ScNi5Al7 (Imm2)

The starting structure is that of YFe5Al7 (Imm2), with Fe replaced by Ni, and Y replaced by Sc.

VASP relaxed the atoms and the lattice in PBE, with PBE PAW potentials (Al, Sc_sv, Ni_pv), a 520 eV cutoff, Gaussian smearing of 0.1 eV and 6×6×6 k-points along the computed cell's own vectors. The spins are collinear and spin–orbit coupling is left out, so no moment has an orbital part. An atom's moment is the part within a sphere round it, so the atoms' moments needn't add up to the cell's.

Computing times, on virtual CPUs of a shared server
Method | k-points | Work | Runs | Total CPU time
PBE (VASP) | 6×6×6 | 1 cell of 13 atoms, relaxed | 6 | 5.3 h
A total includes any relaxation, mostly from another method's geometry, and further runs for band edges, spin states, other properties or references, whose cells and meshes can differ.

The PBE formation energy is against the pure elements, each relaxed by the same method, and has no fitted corrections. In a test on known compounds, such values lay typically 0.05 eV per atom from measured enthalpies, and over 0.18 in one case of ten. It doesn't show whether the crystal is stable against other compounds.

The crystal is orthorhombic, Imm2 (No. 44), with a = 4.961 Å, b = 8.552 Å, c = 8.380 Å. These and the sites are of the conventional cell, and the computed one has 13 atoms.

Element | Site | Position | Spin moment in PBE (μB)
Al | 2a | 0, 0, 0.6535 | 0.00
Al | 2a | 0, 0, 0.3333 | 0.00
Al | 4d | 0, 0.3418, 0.9868 | 0.00
Al | 2b | 0, 1/2, 0.2746 | 0.00
Al | 4d | 0, 0.2984, 0.5123 | 0.00
Sc | 2a | 0, 0, 0.0001 | 0.00
Ni | 8e | 0.2482, 0.2598, 0.2527 | 0.00
Ni | 2b | 1/2, 0, 0.2295 | 0.00

Net spin moment of the 13-atom cell: PBE gives 0.00 μB
Formation energy: PBE gives −0.588 eV/atom
Volume: PBE gives 13.68 Å³ per atom

In PBE the state given has no atom with a moment of 0.1 μB or more, and no gap or one of under 0.1 eV. Its spins started with sizes of 1.5 μB on Ni. The crystal was first relaxed from a start with parallel spins, and two other patterns of signs were then tried at that geometry. Both ended with much the same moments as the first. An order that wasn't tried may lie lower. The relaxation kept the symmetry of the atoms and their starting spins. Any distortions of under 0.02 Å were then averaged out.